Relaxed structures: MgSe

Films of MgSe with (110) faces were cut to different thicknesses. Each has the bulk's composition, and bare surfaces. The in-plane lattice was held at the bulk's, and all atoms relaxed.

The (110) surface of MgSe (F-43m), 6.3 Å film, relaxed in PBEsol (GPAW):
6
Lattice="4.1974 0 0 0 5.9361 0 0 0 17.1977" pbc="T T F"
Se 0 4.437 6.371
Mg 2.099 3.169 6.849
Se 2.099 1.319 8.599
Mg 0 5.729 8.599
Mg 2.099 3.169 10.349
Se 0 4.437 10.826

The (110) surface of MgSe (F-43m), 6.3 Å film, relaxed in rSCAN (VASP):
6
Lattice="4.1958 0 0 0 5.9337 0 0 0 17.1977" pbc="T T F"
Se 0 4.422 6.391
Mg 2.098 3.163 6.834
Se 2.098 1.334 8.599
Mg 0 5.747 8.599
Mg 2.098 3.163 10.364
Se 0 4.422 10.806

The (110) surface of MgSe (F-43m), 8.4 Å film, relaxed in PBEsol (GPAW):
8
Lattice="4.1974 0 0 0 5.9361 0 0 0 19.2965" pbc="T T F"
Se 0 4.429 6.33
Mg 2.099 3.239 6.989
Mg 0 5.812 8.455
Se 2.099 1.36 8.688
Se 0 4.328 10.608
Mg 2.099 2.844 10.842
Mg 0 0.271 12.308
Se 2.099 1.461 12.966

The (110) surface of MgSe (F-43m), 8.4 Å film, relaxed in rSCAN (VASP):
8
Lattice="4.1958 0 0 0 5.9337 0 0 0 19.2965" pbc="T T F"
Se 0 4.422 6.355
Mg 2.098 3.223 6.948
Mg 0 5.818 8.47
Se 2.098 1.371 8.668
Se 0 4.338 10.629
Mg 2.098 2.851 10.827
Mg 0 0.256 12.349
Se 2.098 1.455 12.942

The (110) surface of MgSe (F-43m), 10.5 Å film, relaxed in PBEsol (GPAW):
10
Lattice="4.1974 0 0 0 5.9361 0 0 0 21.3954" pbc="T T F"
Se 0 4.483 6.355
Mg 2.099 3.261 6.926
Mg 0 5.816 8.525
Se 2.099 1.371 8.608
Mg 2.099 2.864 10.698
Se 0 4.376 10.698
Se 2.099 1.371 12.788
Mg 0 5.816 12.87
Mg 2.099 3.261 14.469
Se 0 4.483 15.04

The (110) surface of MgSe (F-43m), 10.5 Å film, relaxed in rSCAN (VASP):
10
Lattice="4.1958 0 0 0 5.9337 0 0 0 21.3954" pbc="T T F"
Se 0 4.464 6.378
Mg 2.098 3.243 6.902
Mg 0 5.825 8.528
Se 2.098 1.382 8.607
Mg 2.098 2.875 10.698
Se 0 4.382 10.698
Se 2.098 1.382 12.788
Mg 0 5.825 12.867
Mg 2.098 3.243 14.493
Se 0 4.464 15.017

The (110) surface of MgSe (F-43m), 12.6 Å film, relaxed in PBEsol (GPAW):
12
Lattice="4.1974 0 0 0 5.9361 0 0 0 23.4942" pbc="T T F"
Se 0 4.488 6.341
Mg 2.099 3.282 6.957
Mg 0 5.847 8.489
Se 2.099 1.394 8.645
Se 0 4.373 10.637
Mg 2.099 2.877 10.76
Mg 0 5.845 12.735
Se 2.099 1.405 12.857
Se 0 4.362 14.849
Mg 2.099 2.879 15.006
Mg 0 0.314 16.537
Se 2.099 1.52 17.153

The (110) surface of MgSe (F-43m), 12.6 Å film, relaxed in rSCAN (VASP):
12
Lattice="4.1958 0 0 0 5.9337 0 0 0 23.4942" pbc="T T F"
Se 0 4.471 6.366
Mg 2.098 3.261 6.924
Mg 0 5.851 8.5
Se 2.098 1.401 8.636
Mg 2.098 2.887 10.749
Se 0 4.381 10.65
Mg 0 5.854 12.745
Se 2.098 1.414 12.844
Se 0 4.368 14.859
Mg 2.098 2.884 14.994
Mg 0 0.294 16.57
Se 2.098 1.504 17.128
